Relaxed structures: TiV2C2

The amount of N in TiV2C2 was varied, by putting it in place of one C atom in cells of 35, 20 and 10 atoms. In each cell the atoms and the lattice relaxed.

TiV2C2 (Immm), relaxed in LDA (GPAW):
{"group": "Immm", "cell": {"a": 2.957, "b": 3.966, "c": 9.049}, "sites": [["C", "4j", 0, 0.5, 0.3346], ["Ti", "2a", 0, 0, 0], ["V", "4i", 0, 0, 0.3114]]}

TiV2C2 (Immm), relaxed in LAK (VASP):
{"group": "Immm", "cell": {"a": 3.022, "b": 4.037, "c": 9.27}, "sites": [["C", "4j", 0, 0.5, 0.3343], ["Ti", "2a", 0, 0, 0], ["V", "4i", 0, 0, 0.3117]]}

N substituting for C in TiV2C2 (Immm), 7.14% N, relaxed in r2SCAN (our DFT code):
35
Lattice="-5.9837 -4.0018 0 1.495 -6.0013 4.6004 -1.495 6.0013 4.6004" pbc="T T T"
Ti -0.002 0.002 0.002
C -4.488 -4.012 1.522
C -1.497 0.001 1.522
V -4.489 -2.006 1.746
V -1.498 -2.002 1.745
V 0.018 -4.001 2.843
V -2.989 -4.006 2.856
V -5.985 0.004 2.859
V -2.992 0 2.861
V 0.002 -0.005 2.859
C -2.992 -6.004 3.082
C -5.983 -2.001 3.086
C -2.993 -2.003 3.083
C 0 -2.003 3.083
C -2.99 2.002 3.083
Ti -4.486 -6.004 4.602
Ti -1.497 -6.002 4.601
Ti -4.493 -2.005 4.604
Ti -1.497 -2.008 4.6
Ti -4.486 2.007 4.6
Ti -1.49 2.004 4.604
C -2.991 -6.003 6.123
N -5.983 -2.001 6.104
C -2.994 -2.001 6.117
C -0.001 -1.99 6.122
C -2.989 2 6.117
V -5.984 -3.994 6.346
V -2.991 -4.001 6.346
V 0.001 -3.997 6.347
V -5.983 -0.009 6.346
V -2.992 0 6.341
V -4.506 -2.001 7.443
V -1.499 -1.997 7.457
C -4.488 -3.999 7.683
C -1.497 0.002 7.682

N substituting for C in TiV2C2 (Immm), 7.14% N, relaxed in PBEsol (our DFT code):
35
Lattice="-5.9429 -3.9856 0 1.4848 -5.9771 4.5569 -1.4848 5.9771 4.5569" pbc="T T T"
Ti -0.002 0.001 0.002
C -4.457 -3.996 1.507
C -1.487 0.001 1.508
V -4.458 -1.997 1.722
V -1.487 -1.993 1.721
V -2.969 -3.989 2.837
V 0.018 -3.985 2.821
V -5.944 0.004 2.839
V -2.971 0 2.841
V 0.001 -0.004 2.839
C -2.971 -5.979 3.053
C -5.943 -1.993 3.056
C -2.974 -1.995 3.054
C 0 -1.995 3.054
C -2.969 1.994 3.054
Ti -4.456 -5.979 4.559
Ti -1.486 -5.977 4.557
Ti -4.463 -1.996 4.561
Ti -1.487 -1.999 4.556
Ti -4.455 1.998 4.556
Ti -1.479 1.996 4.561
N -5.943 -1.993 6.048
C -2.971 -5.979 6.065
C -2.973 -1.993 6.059
C -0.001 -1.982 6.064
C -2.97 1.992 6.059
V -5.943 -3.976 6.279
V -2.97 -3.985 6.278
V 0.001 -3.98 6.279
V -5.942 -0.011 6.279
V -2.971 0 6.274
V -4.475 -1.993 7.378
V -1.488 -1.989 7.394
C -4.457 -3.983 7.611
C -1.487 0.001 7.61

N substituting for C in TiV2C2 (Immm), 7.14% N, relaxed in HSE06 (our DFT code):
35
Lattice="-5.9294 -3.9662 0 1.4819 -5.9486 4.5809 -1.4819 5.9486 4.5809" pbc="T T T"
Ti -0.002 0 0.003
C -4.446 -3.977 1.518
C -1.483 0.001 1.519
V -4.448 -1.988 1.742
V -1.483 -1.986 1.74
V -2.962 -3.972 2.843
V 0.019 -3.966 2.829
V -5.931 0.006 2.844
V -2.965 0 2.845
V 0.002 -0.007 2.844
C -2.964 -5.951 3.068
C -5.929 -1.983 3.069
C -2.965 -1.985 3.067
C 0.001 -1.985 3.068
C -2.964 1.985 3.067
Ti -4.445 -5.949 4.583
Ti -1.483 -5.949 4.582
Ti -4.452 -1.988 4.583
Ti -1.484 -1.99 4.58
Ti -4.445 1.99 4.58
Ti -1.477 1.987 4.583
C -2.964 -5.95 6.1
N -5.929 -1.983 6.076
C -2.966 -1.982 6.092
C -0.001 -1.972 6.099
C -2.963 1.982 6.092
V -5.93 -3.955 6.323
V -2.964 -3.963 6.321
V 0.001 -3.961 6.323
V -5.929 -0.012 6.323
V -2.965 0 6.316
V -4.467 -1.983 7.41
V -1.486 -1.977 7.424
C -4.448 -3.964 7.649
C -1.484 0.002 7.649

N substituting for C in TiV2C2 (Immm), 12.5% N, relaxed in r2SCAN (our DFT code):
20
Lattice="2.9886 3.9955 0 -2.9886 3.9955 0 -2.9886 0 9.1972" pbc="T T T"
Ti 0 4.01 0.003
Ti 0 7.977 0.003
C -1.494 3.996 1.521
C 1.494 3.996 1.521
V -1.493 1.998 1.747
V -1.496 5.993 1.747
V -2.989 3.996 2.863
V 0 3.995 2.863
C 0 1.998 3.087
C 0 5.993 3.087
Ti -1.499 1.998 4.601
Ti -1.49 5.993 4.601
N -2.989 1.998 6.103
C -2.989 5.993 6.113
V -2.989 3.991 6.341
V 0 4 6.341
V -1.506 1.998 7.437
V -1.482 5.993 7.437
C -4.483 3.996 7.68
C -1.494 3.996 7.68

N substituting for C in TiV2C2 (Immm), 12.5% N, relaxed in PBEsol (our DFT code):
20
Lattice="2.9677 3.9799 0 -2.9677 3.9799 0 -2.9677 0 9.1112" pbc="T T T"
Ti 0 3.994 0.003
Ti 0 7.945 0.003
C -1.484 3.98 1.507
C 1.484 3.98 1.507
V -1.482 1.99 1.723
V -1.486 5.97 1.723
V -2.968 3.98 2.844
V 0 3.98 2.844
C 0 1.99 3.059
C 0 5.97 3.056
Ti -1.49 1.99 4.559
Ti -1.478 5.97 4.559
N -2.968 1.99 6.047
C -2.968 5.97 6.055
V -2.968 3.973 6.274
V 0 3.987 6.274
V -1.497 1.99 7.373
V -1.471 5.97 7.373
C -4.451 3.98 7.609
C -1.484 3.98 7.609

N substituting for C in TiV2C2 (Immm), 12.5% N, relaxed in HSE06 (our DFT code):
20
Lattice="2.9636 3.9596 0 -2.9636 3.9596 0 -2.9636 0 9.158" pbc="T T T"
Ti 0 3.975 0.004
Ti 0 7.904 0.004
C -1.482 3.96 1.517
C 1.482 3.96 1.517
V -1.48 1.98 1.743
V -1.484 5.939 1.743
V -2.964 3.96 2.847
V 0 3.959 2.847
C 0 1.98 3.071
C 0 5.939 3.071
Ti -1.486 1.98 4.58
Ti -1.478 5.939 4.58
N -2.964 1.98 6.075
C -2.964 5.939 6.088
V -2.964 3.954 6.319
V 0 3.965 6.319
V -1.495 1.98 7.401
V -1.469 5.939 7.401
C -4.445 3.96 7.646
C -1.482 3.96 7.646

N substituting for C in TiV2C2 (Immm), 25% N, relaxed in r2SCAN (our DFT code):
10
Lattice="2.9796 3.988 0 2.9799 -3.9882 0 -1.4898 -1.994 -4.5879" pbc="T T T"
Ti 1.495 -1.978 -4.583
Ti 1.484 1.978 -4.583
C 0 -1.994 -3.074
N 2.98 -1.994 -3.084
V 2.978 -3.984 -2.848
V 2.981 -0.004 -2.848
V 1.502 -1.991 -1.745
V 4.457 -1.997 -1.745
C 1.49 0 -1.509
C 4.47 0 -1.507

N substituting for C in TiV2C2 (Immm), 25% N, relaxed in PBEsol (our DFT code):
10
Lattice="2.9596 3.9723 0 2.9595 -3.9722 0 -1.4798 -1.9861 -4.5454" pbc="T T T"
Ti 1.486 -1.971 -4.54
Ti 1.473 1.971 -4.54
N 2.959 -1.986 -3.053
C 0 -1.986 -3.046
V 2.958 -3.966 -2.83
V 2.961 -0.006 -2.83
V 1.493 -1.983 -1.723
V 4.426 -1.989 -1.723
C 1.48 0 -1.494
C 4.439 0 -1.494

N substituting for C in TiV2C2 (Immm), 25% N, relaxed in LDA (GPAW):
10
Lattice="2.9405 3.9467 0 2.9403 -3.9465 0 -1.4702 -1.9733 -4.5126" pbc="T T T"
Ti 1.477 -1.958 -4.507
Ti 1.463 1.958 -4.507
C 0 -1.973 -3.022
N 2.94 -1.973 -3.03
V 2.939 -3.94 -2.811
V 2.942 -0.006 -2.811
V 1.483 -1.971 -1.71
V 4.397 -1.976 -1.71
C 1.47 0 -1.484
C 4.411 0 -1.485

N substituting for C in TiV2C2 (Immm), 25% N, relaxed in LAK (VASP):
10
Lattice="3.0081 4.0196 0 3.0082 -4.0197 0 -1.504 -2.0098 -4.6214" pbc="T T T"
Ti 1.507 -1.995 -4.619
Ti 1.501 1.995 -4.619
C 0 -2.01 -3.094
N 3.008 -2.01 -3.106
V 3.006 -4.018 -2.876
V 3.01 -0.002 -2.876
V 1.516 -2.008 -1.747
V 4.501 -2.011 -1.747
C 1.504 0 -1.524
C 4.512 0 -1.52

N substituting for C in TiV2C2 (Immm), 25% N, relaxed in HSE06 (our DFT code):
10
Lattice="2.9523 3.9522 0 2.9531 -3.9528 0 -1.4761 -1.9761 -4.5719" pbc="T T T"
Ti 1.482 -1.955 -4.567
Ti 1.471 1.955 -4.567
C 0 -1.976 -3.062
N 2.953 -1.977 -3.076
V 2.951 -3.948 -2.832
V 2.955 -0.005 -2.832
V 1.491 -1.971 -1.744
V 4.415 -1.982 -1.744
C 1.476 0 -1.504
C 4.429 0 -1.503
